Crystal record: Cd3Hg3Se5Te (C2/m)

Cd3Hg3Se5Te was modelled from Pb3Sn3Se5Te (C2/m; itself made from PbSe by substitution) by replacing Pb by Zn, then replacing Sn by Hg, then replacing Zn by Cd.

Method
We optimised the atoms and lattice with plane-wave r2SCAN in VASP, keeping the symmetry. We then ran the hybrid HSE06 (VASP) on the result. For comparison we relaxed it with PBEsol (VASP) and the machine-learned potential MACE-MPA-0.

Computing times, on virtual CPUs of a shared Intel Xeon server
Method | k-points | One run
r2SCAN (VASP) | 7×7×5 | not given
r2SCAN (GPAW) | 7×7×5 | 13 min on 8 CPUs
PBEsol (VASP) | 7×7×5 | not given
MS1 (VASP) | 7×7×5 | not given
HSE06 (VASP) | 6×6×6 | not given
MACE-MPA-0 | n/a | under 1 s on 1 CPU
One run is the wall time to compute the 12-atom cell from scratch, at fixed geometry with those k-points, plus any analysis of its bands, orbitals and charges, which differs between methods. HSE06 (VASP) takes its exact exchange from every second k-point along each axis.

A machine-learned potential finds that this structure, once disturbed, distorts and gains at least 64 meV per atom. HSE06 tends to make a metal's bands too wide and its moments too large, so a GGA is often nearer to measurement. The density of states is a broadened average over interpolated bands, and can be 20% or more from the value at the Fermi level itself.

Properties
Property | Method and value
Formation energy (eV/atom) | r2SCAN gives −0.330, PBEsol gives −0.250, MACE-MPA-0 gives −0.245
Volume per atom (Å³) | r2SCAN gives 24.34, PBEsol gives 23.46, MACE-MPA-0 gives 25.24
Bulk modulus (GPa) | MACE-MPA-0 gives 41
Density of states within 0.4 eV of E_F (states/eV per atom) | r2SCAN gives 0.30, HSE06 gives 0.22, PBEsol gives 0.36

It has no band gap in r2SCAN. It has none in HSE06 either.

Stability
At 0 K, MACE-MPA-0 finds no imaginary vibration at the zone centre.

Structure
The crystal is monoclinic (C2/m). Its primitive cell in POSCAR format:
Cd3Hg3Se5Te
1.0
6.4362 -2.9201 0.0388
6.4362 2.9201 0.0388
-2.5296 0 7.7561
Se Hg Te Cd
5 3 1 3
Direct
0.1696 0.1696 0.3293
0.5 0.5 0.5
0.8304 0.8304 0.6707
0.1621 0.1621 0.8211
0.8379 0.8379 0.1789
0.6708 0.6708 0.8288
0.3292 0.3292 0.1712
0 0 0.5
0.5 0.5 0
0 0 0
0.6725 0.6725 0.348
0.3275 0.3275 0.652